Relaxed structures: Mo3B2

One point defect at a time was put into Mo3B2: B vacancy; Mo vacancy (6-fold site); B interstitial. The perfect cell has 30 atoms. Its lattice was held, and the atoms relaxed.

A neutral B vacancy in Mo3B2 (P4/mbm), 30-atom cell, relaxed in PBE (Quantum ESPRESSO):
{"group": "Amm2", "cell": {"a": 9.475, "b": 8.513, "c": 8.513}, "sites": [["B", "2a", 0, 0, 0.3842], ["B", "4c", 0.3284, 0, 0.6137], ["B", "4c", 0.3332, 0, 0.3873], ["B", "4d", 0, 0.1145, 0.999], ["B", "8f", 0.3325, 0.1134, 0.9993], ["Mo", "2b", 0.5, 0, 0.1731], ["Mo", "2b", 0.5, 0, 0.8259], ["Mo", "4c", 0.166, 0, 0.1744], ["Mo", "4c", 0.1666, 0, 0.8302], ["Mo", "4d", 0, 0.2492, 0.7495], ["Mo", "4e", 0.5, 0.1729, 0.5005], ["Mo", "8f", 0.1653, 0.1732, 0.4996], ["Mo", "8f", 0.3319, 0.2498, 0.2498]]}

A neutral Mo vacancy (6-fold site) in Mo3B2 (P4/mbm), 30-atom cell, relaxed in PBE (Quantum ESPRESSO):
{"group": "Amm2", "cell": {"a": 9.475, "b": 8.513, "c": 8.513}, "sites": [["B", "2b", 0.5, 0, 0.3888], ["B", "2b", 0.5, 0, 0.6127], ["B", "4c", 0.1675, 0, 0.389], ["B", "4c", 0.1677, 0, 0.6116], ["B", "4e", 0.5, 0.1119, 0.9986], ["B", "8f", 0.1619, 0.1083, 0.0019], ["Mo", "2a", 0, 0, 0.8241], ["Mo", "4c", 0.3287, 0, 0.8241], ["Mo", "4c", 0.3321, 0, 0.1746], ["Mo", "4d", 0, 0.1759, 0.5005], ["Mo", "4e", 0.5, 0.2491, 0.2508], ["Mo", "8f", 0.1638, 0.2459, 0.2491], ["Mo", "8f", 0.332, 0.1753, 0.4999]]}

A neutral B interstitial in Mo3B2 (P4/mbm), 30-atom cell, relaxed in PBE (Quantum ESPRESSO):
{"group": "P4/m", "cell": {"a": 6.02, "c": 9.475}, "sites": [["B", "1a", 0, 0, 0], ["B", "4k", 0.1103, 0.3841, 0.5], ["B", "8l", 0.1136, 0.3921, 0.1693], ["Mo", "1b", 0, 0, 0.5], ["Mo", "1d", 0.5, 0.5, 0.5], ["Mo", "2g", 0, 0, 0.2065], ["Mo", "2h", 0.5, 0.5, 0.1612], ["Mo", "4j", 0.1685, 0.678, 0], ["Mo", "8l", 0.1767, 0.6645, 0.3359]]}
